Crystal record: TiCrCl6 (R3)

The starting structure is that of CrCl3 (R-3), with half of the Cr replaced by Ti in one ordered arrangement.

Structure relaxed by rev-vdW-DF2 in the program VASP.

Computing times, on virtual CPUs of a shared server
Method | k-points | One run
rev-vdW-DF2 (VASP) | 5×5×5 | 2.9 min on 16 CPUs
One run is the wall time to compute the 8-atom cell from scratch, at fixed geometry with those k-points, plus any analysis of its bands, orbitals and charges, which differs between methods.

Bulk TiCrCl6 was computed with parallel spins. At its relaxed geometry under rev-vdW-DF2, one antiparallel start ends about 20 meV per magnetic atom higher, and no other order was tried.

Method | Band gap (eV) | Formation energy (eV/atom) | Spin moment per atom (μB) | Volume per atom (Å³)
rev-vdW-DF2 | 0.06 | −1.515 | 0.50 | 22.93

The rev-vdW-DF2 gap is so narrow that the bands may be crossed or inverted.

{"space_group": "R3 (No. 146, hexagonal axes)", "abc_angstrom": [6.084, 6.084, 17.167], "angles": [90, 90, 120], "sites": [["Cl", "9b", 0.0257, 0.3372, 0.2544], ["Cl", "9b", 0.6465, 0.0055, 0.0789], ["Ti", "3a", 0, 0, 0.3337], ["Cr", "3a", 0, 0, 0.6665]]}

Ti has 6 Cl at 2.40 Å; Cr has 6 Cl at 2.37 Å.